Relaxed structures from a DFT study of Te on Ge's site in Ge (Fd-3m)

They can include metastable forms, forms that only their symmetry keeps from distorting, and reference structures, such as a clean host or a free molecule. Many lattices were held, and may come from another functional.

A supercell with the defect (63 Ge and 1 Te atoms, charge +2), relaxed in r2SCAN:
64
Lattice="0 0 11.3609 0 -11.3609 0 11.3609 0 0" pbc="T T T"
Te 0.71 -10.651 0.712
Ge 6.391 -10.652 0.711
Ge 3.589 -7.773 0.746
Ge 9.192 -7.773 0.676
Ge 0.71 -4.971 0.711
Ge 6.391 -4.972 0.711
Ge 3.59 -2.17 0.677
Ge 9.193 -2.169 0.746
Ge 4.991 -9.231 2.133
Ge 2.132 -6.372 2.133
Ge 7.798 -6.379 2.143
Ge 4.984 -3.564 2.144
Ge 10.651 -3.57 2.133
Ge 7.792 -0.712 2.133
Ge 10.506 -9.086 2.276
Ge 2.277 -0.856 2.277
Ge 9.193 -10.686 3.59
Ge 3.59 -10.617 3.591
Ge 0.745 -7.772 3.59
Ge 6.39 -7.805 3.558
Ge 3.558 -4.973 3.558
Ge 9.225 -4.97 3.558
Ge 0.676 -2.169 3.59
Ge 6.393 -2.138 3.558
Ge 2.132 -9.23 4.991
Ge 7.799 -9.22 4.984
Ge 4.975 -6.388 4.975
Ge 10.639 -6.378 4.984
Ge 2.144 -3.563 4.984
Ge 7.808 -3.554 4.975
Ge 4.984 -0.723 4.984
Ge 10.65 -0.712 4.991
Ge 0.711 -10.651 6.392
Ge 6.391 -10.651 6.392
Ge 3.557 -7.805 6.391
Ge 9.225 -7.804 6.392
Ge 0.71 -4.97 6.392
Ge 6.391 -4.971 6.392
Ge 3.558 -2.137 6.393
Ge 9.224 -2.137 6.391
Ge 4.983 -9.22 7.799
Ge 10.651 -9.229 7.792
Ge 2.142 -6.379 7.799
Ge 7.808 -6.388 7.808
Ge 4.974 -3.554 7.809
Ge 10.639 -3.563 7.8
Ge 2.132 -0.711 7.793
Ge 7.798 -0.722 7.8
Ge 3.589 -10.686 9.194
Ge 9.192 -10.615 9.193
Ge 0.675 -7.772 9.194
Ge 6.391 -7.805 9.225
Ge 3.557 -4.97 9.225
Ge 9.224 -4.972 9.225
Ge 0.745 -2.168 9.194
Ge 6.389 -2.137 9.225
Ge 2.275 -9.086 10.507
Ge 10.505 -0.855 10.506
Ge 4.982 -6.379 10.64
Ge 7.798 -3.563 10.64
Ge 7.791 -9.23 10.651
Ge 10.649 -6.371 10.651
Ge 2.132 -3.57 10.651
Ge 4.99 -0.712 10.651

A supercell with the defect (215 Ge and 1 Te atoms, charge +2), relaxed in r2SCAN:
216
Lattice="0 0 17.0413 0 -17.0413 0 17.0413 0 0" pbc="T T T"
Te 0.711 -16.332 0.709
Ge 6.412 -16.332 0.709
Ge 12.05 -16.332 0.709
Ge 9.231 -13.487 0.709
Ge 3.595 -13.447 0.745
Ge 14.868 -13.447 0.674
Ge 0.711 -10.63 0.709
Ge 6.402 -10.64 0.714
Ge 12.061 -10.64 0.704
Ge 3.556 -7.811 0.709
Ge 9.231 -7.811 0.709
Ge 14.907 -7.811 0.709
Ge 0.711 -4.992 0.709
Ge 6.402 -4.982 0.704
Ge 12.061 -4.982 0.714
Ge 3.595 -2.175 0.674
Ge 14.868 -2.175 0.745
Ge 9.231 -2.136 0.709
Ge 5 -14.91 2.131
Ge 10.641 -14.906 2.135
Ge 7.815 -12.066 2.132
Ge 2.13 -12.04 2.131
Ge 13.469 -12.048 2.145
Ge 4.974 -9.225 2.132
Ge 10.646 -9.226 2.134
Ge 16.326 -9.221 2.135
Ge 2.134 -6.398 2.135
Ge 7.814 -6.394 2.134
Ge 13.486 -6.394 2.132
Ge 4.992 -3.571 2.145
Ge 10.646 -3.554 2.132
Ge 16.33 -3.58 2.131
Ge 7.819 -0.714 2.135
Ge 13.46 -0.71 2.131
Ge 16.18 -14.76 2.281
Ge 2.28 -0.86 2.281
Ge 14.868 -16.368 3.594
Ge 3.595 -16.296 3.594
Ge 9.231 -16.332 3.554
Ge 6.402 -13.482 3.559
Ge 12.061 -13.489 3.553
Ge 0.747 -13.447 3.594
Ge 3.561 -10.641 3.559
Ge 9.231 -10.648 3.553
Ge 14.909 -10.64 3.553
Ge 0.711 -7.811 3.554
Ge 6.395 -7.811 3.553
Ge 12.068 -7.811 3.553
Ge 3.554 -4.982 3.553
Ge 9.231 -4.975 3.553
Ge 14.902 -4.982 3.559
Ge 0.675 -2.175 3.594
Ge 6.402 -2.134 3.553
Ge 12.061 -2.141 3.559
Ge 2.13 -14.91 5.001
Ge 7.815 -14.91 4.976
Ge 13.469 -14.897 4.993
Ge 4.974 -12.066 4.975
Ge 10.646 -12.065 4.976
Ge 16.317 -12.048 4.993
Ge 2.13 -9.225 4.976
Ge 7.811 -9.229 4.974
Ge 13.485 -9.226 4.976
Ge 4.975 -6.394 4.976
Ge 10.649 -6.391 4.974
Ge 16.33 -6.394 4.976
Ge 2.143 -3.571 4.993
Ge 7.814 -3.555 4.976
Ge 13.486 -3.554 4.975
Ge 4.992 -0.723 4.993
Ge 10.646 -0.71 4.976
Ge 16.33 -0.71 5.001
Ge 0.711 -16.332 6.411
Ge 6.402 -16.327 6.401
Ge 12.061 -16.337 6.401
Ge 3.561 -13.482 6.401
Ge 9.231 -13.489 6.393
Ge 14.909 -13.489 6.401
Ge 0.716 -10.64 6.401
Ge 6.395 -10.648 6.394
Ge 12.069 -10.649 6.392
Ge 3.554 -7.811 6.393
Ge 9.231 -7.811 6.392
Ge 14.909 -7.811 6.393
Ge 0.706 -4.982 6.401
Ge 6.394 -4.974 6.392
Ge 12.068 -4.975 6.394
Ge 3.554 -2.134 6.401
Ge 9.231 -2.134 6.393
Ge 14.902 -2.141 6.401
Ge 4.974 -14.91 7.816
Ge 10.646 -14.907 7.815
Ge 16.326 -14.906 7.82
Ge 2.13 -12.066 7.816
Ge 7.811 -12.067 7.813
Ge 13.485 -12.065 7.816
Ge 4.972 -9.229 7.813
Ge 10.649 -9.229 7.813
Ge 16.327 -9.226 7.815
Ge 2.133 -6.394 7.815
Ge 7.811 -6.391 7.813
Ge 13.488 -6.391 7.813
Ge 4.975 -3.555 7.816
Ge 10.649 -3.552 7.813
Ge 16.33 -3.554 7.816
Ge 2.134 -0.714 7.82
Ge 7.814 -0.713 7.815
Ge 13.486 -0.71 7.816
Ge 3.556 -16.332 9.23
Ge 9.231 -16.332 9.23
Ge 14.907 -16.332 9.23
Ge 0.711 -13.487 9.23
Ge 6.395 -13.489 9.23
Ge 12.068 -13.489 9.23
Ge 3.554 -10.648 9.23
Ge 9.231 -10.649 9.23
Ge 14.909 -10.648 9.23
Ge 0.711 -7.811 9.23
Ge 6.393 -7.811 9.23
Ge 12.07 -7.811 9.23
Ge 3.554 -4.975 9.23
Ge 9.231 -4.973 9.23
Ge 14.909 -4.975 9.23
Ge 0.711 -2.136 9.23
Ge 6.395 -2.134 9.23
Ge 12.068 -2.134 9.23
Ge 2.134 -14.906 10.643
Ge 7.814 -14.907 10.647
Ge 13.486 -14.91 10.647
Ge 4.975 -12.065 10.647
Ge 16.33 -12.066 10.647
Ge 2.133 -9.226 10.647
Ge 16.327 -6.394 10.647
Ge 2.13 -3.554 10.647
Ge 13.485 -3.555 10.647
Ge 4.974 -0.71 10.647
Ge 10.646 -0.713 10.647
Ge 16.326 -0.714 10.643
Ge 10.649 -12.067 10.65
Ge 7.811 -9.229 10.65
Ge 13.488 -9.229 10.65
Ge 4.972 -6.391 10.65
Ge 10.649 -6.391 10.65
Ge 7.811 -3.552 10.65
Ge 0.711 -16.332 12.049
Ge 6.402 -16.337 12.059
Ge 12.061 -16.327 12.059
Ge 3.554 -13.489 12.059
Ge 9.231 -13.489 12.067
Ge 14.902 -13.482 12.059
Ge 0.706 -10.64 12.059
Ge 6.394 -10.649 12.068
Ge 12.068 -10.648 12.067
Ge 3.554 -7.811 12.067
Ge 9.231 -7.811 12.068
Ge 14.909 -7.811 12.067
Ge 0.716 -4.982 12.059
Ge 6.395 -4.975 12.067
Ge 12.069 -4.974 12.068
Ge 3.561 -2.141 12.059
Ge 9.231 -2.134 12.067
Ge 14.909 -2.134 12.059
Ge 4.992 -14.897 13.47
Ge 10.646 -14.91 13.487
Ge 16.33 -14.91 13.462
Ge 7.814 -12.065 13.486
Ge 13.486 -12.066 13.487
Ge 2.143 -12.048 13.47
Ge 4.975 -9.226 13.486
Ge 10.649 -9.229 13.489
Ge 16.33 -9.225 13.487
Ge 2.13 -6.394 13.487
Ge 7.811 -6.391 13.489
Ge 13.485 -6.394 13.486
Ge 4.974 -3.554 13.487
Ge 10.646 -3.555 13.486
Ge 16.317 -3.571 13.47
Ge 2.13 -0.71 13.462
Ge 7.815 -0.71 13.487
Ge 13.469 -0.723 13.47
Ge 3.595 -16.368 14.866
Ge 9.231 -16.332 14.906
Ge 14.868 -16.296 14.866
Ge 6.402 -13.489 14.907
Ge 12.061 -13.482 14.901
Ge 0.675 -13.447 14.866
Ge 3.554 -10.64 14.907
Ge 9.231 -10.648 14.907
Ge 14.902 -10.641 14.901
Ge 0.711 -7.811 14.906
Ge 6.395 -7.811 14.907
Ge 12.068 -7.811 14.907
Ge 3.561 -4.982 14.901
Ge 9.231 -4.975 14.907
Ge 14.909 -4.982 14.907
Ge 0.747 -2.175 14.866
Ge 6.402 -2.141 14.901
Ge 12.061 -2.134 14.907
Ge 2.28 -14.76 16.182
Ge 16.18 -0.86 16.182
Ge 7.819 -14.906 16.328
Ge 13.46 -14.91 16.332
Ge 10.646 -12.066 16.331
Ge 4.992 -12.048 16.318
Ge 16.33 -12.04 16.332
Ge 2.134 -9.221 16.328
Ge 7.814 -9.226 16.328
Ge 13.486 -9.225 16.331
Ge 4.974 -6.394 16.331
Ge 10.646 -6.394 16.328
Ge 16.326 -6.398 16.328
Ge 2.13 -3.58 16.332
Ge 7.815 -3.554 16.331
Ge 13.469 -3.571 16.318
Ge 5 -0.71 16.332
Ge 10.641 -0.714 16.328

A supercell with the defect (63 Ge and 1 Te atoms, charge +2), relaxed in HSE06 with r2SCAN's correction to the forces for the k-mesh:
64
Lattice="0 0 11.3504 0 -11.3504 0 11.3504 0 0" pbc="T T T"
Te 0.713 -10.644 0.706
Ge 6.386 -10.641 0.709
Ge 3.585 -7.766 0.745
Ge 9.186 -7.767 0.673
Ge 0.711 -4.966 0.709
Ge 6.386 -4.966 0.709
Ge 3.586 -2.166 0.674
Ge 9.185 -2.167 0.744
Ge 4.985 -9.22 2.13
Ge 2.129 -6.363 2.131
Ge 7.792 -6.373 2.14
Ge 4.977 -3.558 2.141
Ge 10.638 -3.566 2.13
Ge 7.782 -0.71 2.131
Ge 10.501 -9.082 2.268
Ge 2.268 -0.85 2.271
Ge 9.186 -10.678 3.583
Ge 3.586 -10.606 3.584
Ge 0.746 -7.768 3.583
Ge 6.385 -7.798 3.553
Ge 3.555 -4.967 3.554
Ge 9.216 -4.966 3.553
Ge 0.673 -2.167 3.584
Ge 6.386 -2.135 3.553
Ge 2.129 -9.22 4.987
Ge 7.792 -9.21 4.978
Ge 4.969 -6.381 4.97
Ge 10.629 -6.372 4.978
Ge 2.139 -3.558 4.979
Ge 7.799 -3.55 4.97
Ge 4.977 -0.72 4.979
Ge 10.639 -0.71 4.987
Ge 0.711 -10.641 6.384
Ge 6.386 -10.641 6.384
Ge 3.554 -7.797 6.384
Ge 9.216 -7.798 6.384
Ge 0.71 -4.967 6.384
Ge 6.385 -4.967 6.384
Ge 3.554 -2.135 6.385
Ge 9.216 -2.136 6.383
Ge 4.977 -9.21 7.793
Ge 10.639 -9.22 7.784
Ge 2.139 -6.372 7.793
Ge 7.799 -6.381 7.801
Ge 10.628 -3.558 7.792
Ge 4.968 -3.549 7.801
Ge 2.128 -0.709 7.785
Ge 7.79 -0.72 7.793
Ge 3.585 -10.677 9.184
Ge 9.185 -10.606 9.183
Ge 0.674 -7.766 9.184
Ge 6.386 -7.798 9.215
Ge 3.554 -4.965 9.216
Ge 9.216 -4.968 9.215
Ge 0.745 -2.167 9.183
Ge 6.383 -2.135 9.215
Ge 2.268 -9.079 10.5
Ge 10.499 -0.849 10.501
Ge 7.783 -9.22 10.641
Ge 4.977 -6.371 10.631
Ge 10.639 -6.363 10.641
Ge 2.128 -3.565 10.641
Ge 7.79 -3.558 10.63
Ge 4.984 -0.709 10.641

A supercell with the defect (63 Ge and 1 Te atoms, charge +2), relaxed in PBEsol with r2SCAN's correction to the forces for the k-mesh:
64
Lattice="0 0 11.4023 0 -11.4023 0 11.4023 0 0" pbc="T T T"
Te 0.715 -10.69 0.712
Ge 6.414 -10.69 0.712
Ge 9.228 -7.802 0.674
Ge 0.713 -4.987 0.712
Ge 6.415 -4.989 0.712
Ge 3.602 -2.176 0.674
Ge 9.226 -2.177 0.749
Ge 3.603 -7.8 0.75
Ge 5.009 -9.261 2.141
Ge 2.138 -6.39 2.14
Ge 10.686 -3.583 2.141
Ge 7.817 -0.712 2.14
Ge 7.827 -6.402 2.15
Ge 4.999 -3.573 2.151
Ge 10.547 -9.121 2.281
Ge 2.282 -0.856 2.284
Ge 3.603 -10.652 3.602
Ge 9.228 -10.728 3.6
Ge 0.752 -7.802 3.6
Ge 6.415 -7.833 3.569
Ge 3.571 -4.99 3.569
Ge 9.258 -4.99 3.569
Ge 0.676 -2.177 3.601
Ge 6.415 -2.145 3.569
Ge 2.138 -9.262 5.012
Ge 7.827 -9.252 5.001
Ge 4.991 -6.41 4.992
Ge 10.677 -6.401 5.001
Ge 2.149 -3.573 5.001
Ge 7.834 -3.566 4.992
Ge 4.999 -0.724 5.001
Ge 10.688 -0.713 5.012
Ge 0.713 -10.69 6.414
Ge 6.415 -10.691 6.413
Ge 3.571 -7.834 6.413
Ge 9.259 -7.833 6.413
Ge 0.714 -4.989 6.413
Ge 6.414 -4.99 6.413
Ge 3.571 -2.145 6.413
Ge 9.258 -2.147 6.412
Ge 4.999 -9.252 7.829
Ge 10.686 -9.261 7.82
Ge 2.15 -6.401 7.829
Ge 7.834 -6.411 7.836
Ge 4.99 -3.566 7.836
Ge 10.676 -3.574 7.828
Ge 2.139 -0.713 7.819
Ge 7.827 -0.725 7.829
Ge 3.602 -10.728 9.226
Ge 9.226 -10.654 9.225
Ge 0.676 -7.801 9.226
Ge 0.75 -2.177 9.225
Ge 6.415 -7.833 9.257
Ge 3.571 -4.988 9.257
Ge 9.258 -4.991 9.256
Ge 6.413 -2.146 9.256
Ge 2.282 -9.117 10.546
Ge 10.545 -0.855 10.547
Ge 7.817 -9.262 10.69
Ge 4.999 -6.401 10.678
Ge 10.687 -6.39 10.689
Ge 2.138 -3.582 10.689
Ge 7.827 -3.574 10.677
Ge 5.009 -0.713 10.689
